Relaxed structures: TiS2

In TiS2, every Ti atom was replaced by V, Mn, Ge or Zr. Each began in the structure of TiS2, and the atoms and the lattice relaxed within its symmetry.

TiS2 (Fd-3m), relaxed in r2SCAN (VASP):
{"group": "Fd-3m", "origin": 2, "cell": {"a": 9.813}, "sites": [["S", "32e", 0.0026, 0.0026, 0.2474], ["Ti", "16c", 0, 0, 0]]}

TiS2 (Fd-3m), relaxed in LDA (GPAW):
{"group": "Fd-3m", "origin": 2, "cell": {"a": 9.497}, "sites": [["S", "32e", 0.0014, 0.0014, 0.7486], ["Ti", "16c", 0, 0, 0]]}

TiS2 (Fd-3m), relaxed in rSCAN (VASP):
{"group": "Fd-3m", "origin": 2, "cell": {"a": 9.791}, "sites": [["S", "32e", 0.0026, 0.0026, 0.2474], ["Ti", "16c", 0, 0, 0]]}

TiS2 (Fd-3m), relaxed in MS-PBEl (VASP):
{"group": "Fd-3m", "origin": 2, "cell": {"a": 9.913}, "sites": [["S", "32e", 0.0038, 0.0038, 0.2462], ["Ti", "16c", 0, 0, 0]]}

TiS2 (Fd-3m), relaxed in r2SCANh (VASP):
{"group": "Fd-3m", "origin": 2, "cell": {"a": 9.808}, "sites": [["S", "32e", 0.0029, 0.0029, 0.2471], ["Ti", "16c", 0, 0, 0]]}

VS2 (Fd-3m), spin-polarized, unstable to distortion according to a learned potential, relaxed in r2SCAN (VASP):
{"group": "Fd-3m", "origin": 2, "cell": {"a": 9.481}, "sites": [["S", "32e", 0, 0, 0.25], ["V", "16c", 0, 0, 0]]}

VS2 (Fd-3m), spin-polarized, unstable to distortion according to a learned potential, relaxed in PBEsol (VASP):
{"group": "Fd-3m", "origin": 2, "cell": {"a": 9.162}, "sites": [["S", "32e", 0.0043, 0.0043, 0.7457], ["V", "16c", 0, 0, 0]]}

VS2 (Fd-3m), spin-polarized, unstable to distortion according to a learned potential, relaxed in MS-PBEl (VASP):
{"group": "Fd-3m", "origin": 2, "cell": {"a": 9.548}, "sites": [["S", "32e", 0.0009, 0.0009, 0.2491], ["V", "16c", 0, 0, 0]]}

MnS2 (Fd-3m), spin-polarized, relaxed in r2SCAN (VASP):
{"group": "Fd-3m", "origin": 2, "cell": {"a": 9.622}, "sites": [["Mn", "16c", 0, 0, 0], ["S", "32e", 0.0064, 0.0064, 0.2436]]}

MnS2 (Fd-3m), spin-polarized, relaxed in MS-PBEl (VASP):
{"group": "Fd-3m", "origin": 2, "cell": {"a": 9.646}, "sites": [["Mn", "16c", 0, 0, 0], ["S", "32e", 0.0074, 0.0074, 0.2426]]}

GeS2 (Fd-3m), relaxed in r2SCAN (VASP):
{"group": "Fd-3m", "origin": 2, "cell": {"a": 9.788}, "sites": [["Ge", "16c", 0, 0, 0], ["S", "32e", 0.0035, 0.0035, 0.2465]]}

GeS2 (Fd-3m), relaxed in PBEsol (VASP):
{"group": "Fd-3m", "origin": 2, "cell": {"a": 9.713}, "sites": [["Ge", "16c", 0, 0, 0], ["S", "32e", 0.0021, 0.0021, 0.2479]]}

GeS2 (Fd-3m), relaxed in MS-PBEl (VASP):
{"group": "Fd-3m", "origin": 2, "cell": {"a": 9.877}, "sites": [["Ge", "16c", 0, 0, 0], ["S", "32e", 0.0046, 0.0046, 0.2454]]}

ZrS2 (Fd-3m), relaxed in r2SCAN (VASP):
{"group": "Fd-3m", "origin": 2, "cell": {"a": 10.459}, "sites": [["S", "32e", 0.0042, 0.0042, 0.2458], ["Zr", "16c", 0, 0, 0]]}

ZrS2 (Fd-3m), relaxed in LDA (GPAW):
{"group": "Fd-3m", "origin": 2, "cell": {"a": 10.155}, "sites": [["S", "32e", 0.001, 0.001, 0.249], ["Zr", "16c", 0, 0, 0]]}

ZrS2 (Fd-3m), relaxed in rSCAN (VASP):
{"group": "Fd-3m", "origin": 2, "cell": {"a": 10.448}, "sites": [["S", "32e", 0.0043, 0.0043, 0.2457], ["Zr", "16c", 0, 0, 0]]}

ZrS2 (Fd-3m), relaxed in MS-PBEl (VASP):
{"group": "Fd-3m", "origin": 2, "cell": {"a": 10.547}, "sites": [["S", "32e", 0.0054, 0.0054, 0.2446], ["Zr", "16c", 0, 0, 0]]}

ZrS2 (Fd-3m), relaxed in r2SCANh (VASP):
{"group": "Fd-3m", "origin": 2, "cell": {"a": 10.445}, "sites": [["S", "32e", 0.0043, 0.0043, 0.2457], ["Zr", "16c", 0, 0, 0]]}

MnS2 (Fd-3m), held on the lattice of TiS2, spin-polarized, relaxed in r2SCAN (VASP):
{"group": "Fd-3m", "origin": 2, "cell": {"a": 9.812}, "sites": [["Mn", "16c", 0, 0, 0], ["S", "32e", 0.009, 0.009, 0.241]]}

MnS2 (Fd-3m), held on the lattice of TiS2, spin-polarized, relaxed in PBEsol (VASP):
{"group": "Fd-3m", "origin": 2, "cell": {"a": 9.617}, "sites": [["Mn", "16c", 0, 0, 0], ["S", "32e", 0.0082, 0.0082, 0.2418]]}

MnS2 (Fd-3m), held on the lattice of TiS2, spin-polarized, relaxed in MS-PBEl (VASP):
{"group": "Fd-3m", "origin": 2, "cell": {"a": 9.914}, "sites": [["Mn", "16c", 0, 0, 0], ["S", "32e", 0.0111, 0.0111, 0.2389]]}
